Relaxed structures: SrCuP

In SrCuP, every Sr atom was replaced by Ca or Ba. Each began in the structure of SrCuP, and the atoms and the lattice relaxed within its symmetry.

SrCuP (P63/mmc), relaxed in rev-vdW-DF2 (CP2K):
{"group": "P6_3/mmc", "cell": {"a": 4.135, "c": 8.465}, "sites": [["Cu", "2d", "1/3", "2/3", 0.75], ["P", "2c", "1/3", "2/3", 0.25], ["Sr", "2a", 0, 0, 0]]}

CaCuP (P63/mmc), relaxed in PBEsol (Quantum ESPRESSO):
{"group": "P6_3/mmc", "cell": {"a": 3.978, "c": 7.796}, "sites": [["Ca", "2a", 0, 0, 0], ["Cu", "2d", "1/3", "2/3", 0.75], ["P", "2c", "1/3", "2/3", 0.25]]}

CaCuP (P63/mmc), relaxed in rev-vdW-DF2 (CP2K):
{"group": "P6_3/mmc", "cell": {"a": 4.039, "c": 7.847}, "sites": [["Ca", "2a", 0, 0, 0], ["Cu", "2d", "1/3", "2/3", 0.75], ["P", "2c", "1/3", "2/3", 0.25]]}

BaCuP (P63/mmc), relaxed in PBEsol (Quantum ESPRESSO):
{"group": "P6_3/mmc", "cell": {"a": 4.124, "c": 9.16}, "sites": [["Ba", "2a", 0, 0, 0], ["Cu", "2d", "1/3", "2/3", 0.75], ["P", "2c", "1/3", "2/3", 0.25]]}

BaCuP (P63/mmc), relaxed in rev-vdW-DF2 (CP2K):
{"group": "P6_3/mmc", "cell": {"a": 4.228, "c": 9.198}, "sites": [["Ba", "2a", 0, 0, 0], ["Cu", "2d", "1/3", "2/3", 0.75], ["P", "2c", "1/3", "2/3", 0.25]]}

CaCuP (P63/mmc), held on the lattice of SrCuP, relaxed in PBEsol (Quantum ESPRESSO):
{"group": "P6_3/mmc", "cell": {"a": 4.06, "c": 8.425}, "sites": [["Ca", "2a", 0, 0, 0], ["Cu", "2d", "1/3", "2/3", 0.75], ["P", "2c", "1/3", "2/3", 0.25]]}

CaCuP (P63/mmc), held on the lattice of SrCuP, relaxed in rev-vdW-DF2 (CP2K):
{"group": "P6_3/mmc", "cell": {"a": 4.135, "c": 8.465}, "sites": [["Ca", "2a", 0, 0, 0], ["Cu", "2d", "1/3", "2/3", 0.75], ["P", "2c", "1/3", "2/3", 0.25]]}
